Computed properties of Al2Si2P3Br3 (P31m)

The starting structure is that of InSiTe3 (P-31m), with In replaced by Al and Te replaced by equal parts of P and Br in one ordered arrangement.

How was it computed?
r2SCAN+D3(BJ): meta-GGA DFT (VASP), gave the structure
G0W0@r2SCAN: many-body GW (VASP), at the r2SCAN+D3(BJ) geometry

Computing times, on virtual CPUs of a shared AMD EPYC server
Method | k-points | One run
r2SCAN+D3(BJ) (VASP) | 4×4×3 | not given
r2SCAN+D3(BJ) (GPAW) | 4×4×3 | 2.1 min on 2 CPUs
r2SCAN (VASP) | 4×4×3 | not given
mTASK (VASP) | 4×4×3 | not given
HSE06+D3 (VASP) | 3×3×2 | not given
sX-LDA (VASP) | 3×3×2 | not given
G0W0@r2SCAN (VASP) | 3×3×3 | not given
evGW0@r2SCAN (VASP) | 3×3×3 | not given
One run is the wall time to compute the 10-atom cell from scratch, at fixed geometry with those k-points, plus any analysis of its bands, orbitals and charges, which differs between methods. Semilocal runs correct the energies, forces and stresses of HSE06+D3 (VASP) and sX-LDA (VASP) for a coarse k-mesh, and a single run's time leaves them out.

The G0W0@r2SCAN gap is rough, as its basis and k-mesh aren't fully converged. The formation energy's elemental references include the Br2 molecule and orthorhombic P.

What does the calculation predict?
Property | Method and value
Band gap (eV) | r2SCAN+D3(BJ) gives 2.52, G0W0@r2SCAN gives 3.19
Formation energy (eV/atom) | r2SCAN+D3(BJ) gives −0.508
Volume per atom (Å³) | r2SCAN+D3(BJ) gives 26.78
Harmonic-mean hole mass (m_e) | r2SCAN+D3(BJ) gives 1.36

In r2SCAN+D3(BJ) the gap is indirect; the valence edge is mainly P p and Br p. The self-consistent evGW0@r2SCAN in the program VASP gives a band gap of 3.33 eV. The machine-learned potential PET-OMAD-S+D3(BJ) disagrees on the volume per atom, giving 23.71 Å³.

What is known of its stability?
At 0 K, the machine-learned potential PET-OMAD-S+D3(BJ) finds a vibration that is very soft or unstable.

Where are the atoms?
The crystal is trigonal (P31m). Its primitive cell in extended XYZ format, in Å:
10
Lattice="6.5108 0 0 -3.2554 5.6385 0 0 0 7.2952" pbc="T T T"
Al 3.255 1.879 4.788
Al 0 3.759 4.788
Si 0 0 2.191
Si 0 0 4.508
P -1.035 1.792 5.302
P 2.069 0 5.302
P 2.221 3.847 5.302
Br -2.21 3.828 1.431
Br 1.045 1.811 1.431
Br 4.42 0 1.431